Crystal record: HfCr2C2 (R-3m)

This crystal was built from HfW2C2 (R-3m; itself made from Ta2VC2 by substitution) by replacing W by Cr.

Structure relaxed by PBEsol in the program VASP. Relaxed separately: the machine-learned potential MACE-MPA-0 and r2SCAN (VASP).

Computing times, on virtual CPUs of a shared Intel Xeon server
Method | k-points | One run
PBEsol (VASP) | 15×15×15 | not given
MS-PBEl (VASP) | 15×15×15 | not given
r2SCAN (VASP) | 15×15×15 | not given
RPA@r2SCAN (VASP) | n/a | not given
MACE-MPA-0 | n/a | under 1 s on 1 CPU
PBEsol+DMFT (w2dynamics) | 14×14×14 | 6.9 min on 8 CPUs
One run is the wall time to compute the 5-atom cell from scratch, at fixed geometry with those k-points, plus any analysis of its bands, orbitals and charges, which differs between methods. The RPA's time for a cell covers about twenty starts of its program, on the primitive cell and several k-meshes, which count as one run. DMFT's k-points and times are for primitive cells, which can have fewer atoms, and one run covers its bands and all the iterations of its loop.

A machine-learned potential finds that this structure, once disturbed, distorts and gains at least 14 meV per atom. The properties listed below are for a state with no moment on Cr. The formation energy's elemental references include diamond-cubic C. The density of states is a broadened average over interpolated bands, and can be 20% or more from the value at the Fermi level itself. A review of the runs doubts the density of states and formation energy from MS-PBEl (VASP) and r2SCAN (VASP), as a missing or small moment may come from starting with too little spin, or none.

{"space_group": "R-3m (No. 166, hexagonal axes)", "abc_angstrom": [2.996, 2.996, 20.632], "angles": [90, 90, 120], "sites": [["C", "6c", 0, 0, 0.4047], ["Hf", "3a", 0, 0, 0], ["Cr", "6c", 0, 0, 0.2175]]}

Formation energy (eV/atom): PBEsol gives −0.287, MACE-MPA-0 gives −0.283, r2SCAN gives −0.181
Volume per atom (Å³): PBEsol gives 10.69, MACE-MPA-0 gives 10.93, r2SCAN gives 10.92
Bulk modulus (GPa): MACE-MPA-0 gives 202
Density of states at E_F (states/eV per atom): PBEsol gives 0.81, r2SCAN gives 0.81

It has no band gap in PBEsol, and the states at the Fermi level are mainly Cr d. Dynamical mean-field theory (PBEsol+DMFT in w2dynamics; U = 4.5 eV and J = 0.7 eV on Cr d) describes the paramagnet at 600 K. Such results depend on U and J. The paramagnet is a Fermi liquid. It has a mass enhancement of 1.5 and no large unscreened d moment.

At 0 K, MACE-MPA-0 finds no imaginary vibration in a supercell of 20 atoms. The RPA's numerical error is about 5 meV per atom in a crystal with a clear gap and 15 in one without, or at times three times that, so it doesn't resolve smaller differences. Its formation energies count from magnetic elements whose own energies can be 0.1 to 0.2 eV per atom off. In RPA@r2SCAN (VASP), at the PBEsol geometry and so with some strain energy, this crystal's formation energy from the elements is −0.274 eV/atom.